Relaxed structures: Ba2MgF6

In Ba2MgF6, one F atom in 18 was replaced by H or O. All runs used one cell of 27 atoms, in which the atoms and the lattice relaxed.

Ba2MgF6 (P-3m1), relaxed in r2SCAN+rVV10:
{"group": "P-3m1", "cell": {"a": 5.715, "c": 4.467}, "sites": [["Ba", "2d", "1/3", "2/3", 0.2717], ["F", "6i", 0.1697, 0.3394, 0.7672], ["Mg", "1a", 0, 0, 0]]}

Ba2MgF6 (P-3m1), relaxed in LC-ωPBE:
{"group": "P-3m1", "cell": {"a": 5.774, "c": 4.502}, "sites": [["Ba", "2d", "1/3", "2/3", 0.2708], ["F", "6i", 0.1699, 0.3398, 0.769], ["Mg", "1a", 0, 0, 0]]}

H substituting for F in Ba2MgF6 (P-3m1), 1 in 18, relaxed in HSE06:
27
Lattice="5.7701 0.0063 4.4991 -2.8822 5.0015 4.5024 -2.8917 -5.0056 4.5008" pbc="T T T"
F -1.472 -0.843 3.461
F 1.467 -0.838 3.465
F -0.018 1.709 3.464
Mg -0.004 0.005 4.499
F -1.419 -4.159 5.54
F -0.006 -1.693 5.535
F -1.469 0.844 5.542
F 4.308 0.847 5.527
F 1.465 0.858 5.532
F -2.878 3.299 5.537
Ba -2.885 -1.673 5.716
Ba 2.885 -1.661 5.717
Ba -0.005 3.337 5.722
Ba 0.002 -3.335 7.782
Ba -2.884 1.666 7.784
Ba 2.883 1.669 7.779
F 2.886 -3.299 7.962
F 1.457 -0.851 7.961
H -4.313 -0.844 7.976
F -1.485 -0.847 7.975
F -0.003 1.696 7.971
F 1.419 4.153 7.961
Mg -5.762 -0.011 8.992
Mg -0.004 0 9.007
F 0.006 -1.697 10.042
F 1.472 0.841 10.041
F -1.466 0.852 10.045

H substituting for F in Ba2MgF6 (P-3m1), 1 in 18, relaxed in PBEsol:
27
Lattice="5.7221 0.0076 4.4422 -2.8548 4.9593 4.4426 -2.8678 -4.9666 4.4424" pbc="T T T"
F -1.471 -0.842 3.405
F 1.465 -0.837 3.409
F -0.021 1.71 3.408
Mg -0.003 0.005 4.441
F -1.395 -4.12 5.48
F -0.007 -1.691 5.476
F -1.465 0.843 5.484
F 4.265 0.845 5.465
F 1.465 0.858 5.471
F -2.853 3.257 5.475
Ba -2.862 -1.661 5.641
Ba 2.863 -1.647 5.641
Ba -0.003 3.309 5.647
Ba 0.004 -3.309 7.683
Ba -2.857 1.652 7.686
Ba 2.861 1.653 7.681
F 2.864 -3.259 7.846
F 1.456 -0.851 7.845
F 1.4 4.113 7.844
H -4.265 -0.846 7.86
F -1.486 -0.847 7.862
F 0.001 1.693 7.856
Mg -5.705 -0.018 8.866
Mg -0.002 -0.002 8.891
F 0.01 -1.697 9.924
F 1.473 0.836 9.923
F -1.461 0.851 9.927

H substituting for F in Ba2MgF6 (P-3m1), 1 in 18, relaxed in r2SCAN:
27
Lattice="5.7419 0.0063 4.4923 -2.8659 4.9759 4.4928 -2.8765 -4.9818 4.4925" pbc="T T T"
F -1.462 -0.841 3.452
F 1.459 -0.836 3.452
F -0.01 1.698 3.454
Mg -0.001 0.004 4.492
F -1.413 -4.134 5.536
F -0.002 -1.685 5.533
F -1.46 0.841 5.536
F 1.461 0.849 5.53
F 4.29 0.844 5.526
F -2.867 3.283 5.533
Ba -2.87 -1.668 5.71
Ba 2.872 -1.654 5.711
Ba 0.001 3.32 5.715
Ba 0.002 -3.32 7.765
Ba -2.866 1.662 7.765
Ba 2.869 1.656 7.763
F 2.869 -3.283 7.942
F -1.472 -0.845 7.95
F 1.454 -0.846 7.942
F -0.001 1.686 7.948
F 1.412 4.134 7.942
H -4.294 -0.841 7.958
Mg -5.728 -0.014 8.971
Mg -0.002 -0.002 8.988
F 0.003 -1.691 10.027
F -1.458 0.844 10.029
F 1.464 0.839 10.026

H substituting for F in Ba2MgF6 (P-3m1), 1 in 18, relaxed in r2SCAN+rVV10:
27
Lattice="5.7101 0.0062 4.4694 -2.8488 4.9476 4.4683 -2.86 -4.9546 4.4689" pbc="T T T"
F -1.456 -0.836 3.429
F 1.453 -0.833 3.43
F -0.011 1.689 3.429
Mg -0.001 0.004 4.469
F -1.403 -4.113 5.513
F -0.004 -1.677 5.509
F -1.452 0.837 5.513
F 1.453 0.847 5.506
F 4.265 0.837 5.5
F -2.85 3.263 5.508
Ba -2.855 -1.657 5.681
Ba 2.858 -1.645 5.68
Ba 0 3.3 5.685
Ba 0.003 -3.302 7.725
Ba 2.855 1.646 7.722
Ba -2.849 1.651 7.726
F 2.856 -3.263 7.897
H -4.266 -0.839 7.91
F -1.465 -0.841 7.904
F 1.448 -0.843 7.894
F 0.001 1.677 7.901
F 1.405 4.108 7.893
Mg -5.693 -0.016 8.922
Mg -0.001 -0.002 8.94
F 0.006 -1.683 9.978
F -1.449 0.841 9.982
F 1.459 0.833 9.978

H substituting for F in Ba2MgF6 (P-3m1), 1 in 18, relaxed in LC-ωPBE:
27
Lattice="5.7667 0.0069 4.5019 -2.8783 4.998 4.5032 -2.8898 -5.004 4.5024" pbc="T T T"
F -1.474 -0.845 3.461
F 1.468 -0.841 3.463
F -0.017 1.712 3.464
Mg -0.003 0.005 4.502
F -1.415 -4.152 5.546
F -0.004 -1.696 5.542
F -1.47 0.845 5.548
F 4.305 0.847 5.531
F 1.469 0.858 5.538
F -2.878 3.293 5.542
Ba -2.884 -1.675 5.718
Ba 2.886 -1.66 5.719
Ba -0.002 3.335 5.725
Ba 0.003 -3.334 7.786
Ba -2.879 1.667 7.787
Ba 2.882 1.664 7.784
F 2.884 -3.292 7.961
F 1.462 -0.85 7.961
H -4.312 -0.845 7.976
F -1.486 -0.849 7.974
F 0 1.698 7.97
F 1.416 4.148 7.959
Mg -5.751 -0.016 8.987
Mg -0.003 -0.002 9.011
F 0.007 -1.701 10.048
F 1.475 0.841 10.048
F -1.467 0.852 10.051

O substituting for F in Ba2MgF6 (P-3m1), 1 in 18, spin-polarized, relaxed in HSE06:
27
Lattice="5.794 -0.0126 4.5242 -2.8994 5.0054 4.5134 -2.8822 -5.0007 4.5192" pbc="T T T"
Mg -0.01 0.002 0.016
F -1.447 -0.852 3.458
F 1.489 -0.837 3.493
F 0.016 1.706 3.507
Mg 0.011 -0.005 4.522
F -2.825 3.307 5.546
F -1.389 -4.189 5.551
F 0.003 -1.702 5.561
F -1.471 0.822 5.554
F 1.475 0.837 5.578
F 4.327 0.842 5.58
Ba -2.845 -1.681 5.716
Ba 2.887 -1.687 5.758
Ba 0.03 3.322 5.802
Ba 0.008 -3.334 7.834
O -4.357 -0.818 7.808
Ba -2.892 1.651 7.794
Ba 2.925 1.659 7.818
F 2.886 -3.313 8.013
F 1.47 -0.865 8.015
F -1.483 -0.845 8.019
F -0.022 1.691 7.986
F 1.4 4.142 8.03
Mg 0.001 0.002 9.039
F -0.025 -1.692 10.084
F -1.46 0.85 10.095
F 1.458 0.884 10.06

O substituting for F in Ba2MgF6 (P-3m1), 1 in 18, spin-polarized, relaxed in PBEsol:
27
Lattice="5.7426 -0.0118 4.4549 -2.8804 4.9661 4.4535 -2.8618 -4.9575 4.4558" pbc="T T T"
F -1.446 -0.854 3.396
F 1.487 -0.828 3.43
F 0 1.706 3.44
Mg 0.006 -0.003 4.456
Mg 5.733 -0.012 4.46
F -1.377 -4.142 5.487
F 0.008 -1.699 5.494
F -1.474 0.821 5.491
F 4.271 0.835 5.499
F 1.467 0.851 5.505
F -2.808 3.268 5.482
Ba -2.829 -1.665 5.64
Ba 2.859 -1.665 5.671
Ba 0.011 3.299 5.706
Ba 0.005 -3.304 7.721
O -4.314 -0.81 7.697
Ba -2.879 1.638 7.693
Ba 2.893 1.654 7.705
F 2.85 -3.271 7.877
F -1.479 -0.858 7.9
F 1.464 -0.856 7.889
F -0.028 1.692 7.869
F 1.37 4.099 7.897
Mg -0.004 0.004 8.916
F 1.448 0.88 9.944
F -0.011 -1.682 9.967
F -1.474 0.845 9.961

O substituting for F in Ba2MgF6 (P-3m1), 1 in 18, spin-polarized, relaxed in r2SCAN:
27
Lattice="5.7579 -0.0085 4.5039 -2.888 4.9831 4.5061 -2.8727 -4.9736 4.5053" pbc="T T T"
F -1.449 -0.841 3.449
F 1.473 -0.834 3.471
F 0.008 1.698 3.482
Mg 0.006 0.001 4.507
Mg 5.743 -0.005 4.518
F -1.395 -4.16 5.545
F 0.003 -1.689 5.548
F -1.46 0.836 5.549
F -2.845 3.293 5.546
F 1.463 0.843 5.559
F 4.291 0.838 5.558
Ba -2.844 -1.669 5.707
Ba 2.872 -1.669 5.736
Ba 0.013 3.312 5.771
Ba 0 -3.312 7.798
O -4.337 -0.813 7.81
Ba -2.882 1.655 7.778
Ba 2.89 1.652 7.789
F 2.86 -3.291 7.972
F 1.455 -0.852 7.978
F -1.473 -0.846 7.988
F -0.014 1.689 7.965
F 1.382 4.133 7.987
Mg -0.005 0.004 9.015
F 1.448 0.863 10.05
F -0.016 -1.677 10.066
F -1.467 0.847 10.063

O substituting for F in Ba2MgF6 (P-3m1), 1 in 18, spin-polarized, relaxed in r2SCAN+rVV10:
27
Lattice="5.7248 -0.0066 4.4766 -2.8735 4.9567 4.4835 -2.8597 -4.946 4.4805" pbc="T T T"
F -1.442 -0.838 3.425
F 1.466 -0.828 3.446
F 0.006 1.692 3.456
Mg 0.004 0.003 4.481
Mg 5.709 -0.003 4.492
F -1.392 -4.132 5.522
F 0.005 -1.68 5.523
F -1.456 0.834 5.522
F 1.452 0.842 5.533
F 4.262 0.835 5.53
F -2.837 3.275 5.524
Ba -2.831 -1.659 5.677
Ba 2.855 -1.657 5.703
Ba 0.008 3.297 5.734
Ba 2.867 1.645 7.744
Ba -2.869 1.65 7.738
Ba -0.003 -3.293 7.753
O -4.313 -0.81 7.773
F 2.84 -3.271 7.919
F -1.467 -0.842 7.936
F 1.447 -0.844 7.928
F -0.016 1.684 7.918
F 1.374 4.112 7.935
Mg -0.008 0.005 8.965
F -0.018 -1.669 10.014
F -1.465 0.842 10.01
F 1.438 0.857 10.002

O substituting for F in Ba2MgF6 (P-3m1), 1 in 18, spin-polarized, relaxed in LC-ωPBE:
27
Lattice="5.7866 -0.0096 4.5203 -2.8993 5.0046 4.5173 -2.8843 -4.9979 4.5194" pbc="T T T"
Mg -0.013 0.003 0.019
F -1.452 -0.856 3.46
F 1.488 -0.837 3.486
F 0.007 1.709 3.499
Mg 0.008 -0.001 4.521
F -1.397 -4.173 5.56
F 0.008 -1.703 5.563
F -1.475 0.829 5.559
F 1.473 0.848 5.577
F 4.31 0.84 5.579
F -2.838 3.304 5.559
Ba -2.851 -1.679 5.718
Ba 2.884 -1.682 5.753
Ba 0.023 3.325 5.79
Ba 0.003 -3.331 7.829
O -4.352 -0.815 7.831
Ba -2.892 1.66 7.8
Ba 2.909 1.659 7.817
F 2.872 -3.305 8.006
F -1.482 -0.853 8.013
F 1.472 -0.855 8.006
F -0.025 1.697 7.986
F 1.394 4.141 8.022
Mg -0.003 0.002 9.039
F -0.017 -1.693 10.087
F -1.473 0.846 10.094
F 1.456 0.882 10.068
